Relaxed structures: ZnO

In ZnO, one O atom in 18 was replaced by N or F. All runs used one cell of 36 atoms, in which the atoms and the lattice relaxed.

F substituting for O in ZnO (P63mc), 1 in 18, relaxed in PBE:
{"group": "R3m", "cell": {"a": 9.888, "c": 16.003}, "sites": [["F", "3a", 0, 0, 0.0711], ["O", "3a", 0, 0, 0.404], ["O", "3a", 0, 0, 0.7385], ["O", "9b", 0.11, 0.555, 0.5712], ["O", "9b", 0.111, 0.2219, 0.2379], ["O", "9b", 0.111, 0.222, 0.5707], ["O", "18c", 0.0003, 0.333, 0.7373], ["Zn", "3a", 0, 0, 0.2784], ["Zn", "3a", 0, 0, 0.6118], ["Zn", "3a", 0, 0, 0.9312], ["Zn", "9b", 0.0896, 0.5448, 0.7824], ["Zn", "9b", 0.1108, 0.5554, 0.4443], ["Zn", "9b", 0.1108, 0.2217, 0.4449], ["Zn", "18c", 0.0004, 0.3346, 0.2782]]}
